Relaxed structures: K2Ga3

In K2Ga3, a fraction x of the K atoms was replaced by Na. Every composition used one cell of 10 atoms with 4 of these sites, and the atoms and the lattice relaxed.

K2Ga3 (I4/mmm), relaxed in vdW-DF-cx (SIESTA):
{"group": "I4/mmm", "cell": {"a": 6.146, "c": 14.583}, "sites": [["Ga", "4e", 0, 0, 0.1425], ["Ga", "8i", 0, 0.2951, 0], ["K", "4d", 0, 0.5, 0.25], ["K", "4e", 0, 0, 0.3899]]}

K3NaGa6 (I4mm), unstable to distortion according to a learned potential, relaxed in r2SCAN (our DFT code):
{"group": "I4mm", "cell": {"a": 6.087, "c": 14.14}, "sites": [["Ga", "2a", 0, 0, 0.1414], ["Ga", "2a", 0, 0, 0.8556], ["Ga", "8d", 0, 0.2958, 0.9993], ["K", "2a", 0, 0, 0.3945], ["K", "4b", 0, 0.5, 0.2471], ["Na", "2a", 0, 0, 0.6173]]}

KNaGa3 (I4/mmm), relaxed in r2SCAN (our DFT code):
{"group": "I4/mmm", "cell": {"a": 5.969, "c": 14.271}, "sites": [["Ga", "4e", 0, 0, 0.1443], ["Ga", "8i", 0, 0.2959, 0], ["K", "4e", 0, 0, 0.3879], ["Na", "4d", 0, 0.5, 0.25]]}

KNaGa3 (I4/mmm), relaxed in vdW-DF-cx (SIESTA):
{"group": "I4/mmm", "cell": {"a": 6.035, "c": 14.292}, "sites": [["Ga", "4e", 0, 0, 0.1476], ["Ga", "8i", 0, 0.296, 0], ["K", "4e", 0, 0, 0.388], ["Na", "4d", 0, 0.5, 0.25]]}

Na2Ga3 (I4/mmm), unstable to distortion according to a learned potential, relaxed in r2SCAN (our DFT code):
{"group": "I4/mmm", "cell": {"a": 5.933, "c": 13.062}, "sites": [["Ga", "4e", 0, 0, 0.1552], ["Ga", "8i", 0, 0.2976, 0], ["Na", "4d", 0, 0.5, 0.25], ["Na", "4e", 0, 0, 0.3856]]}
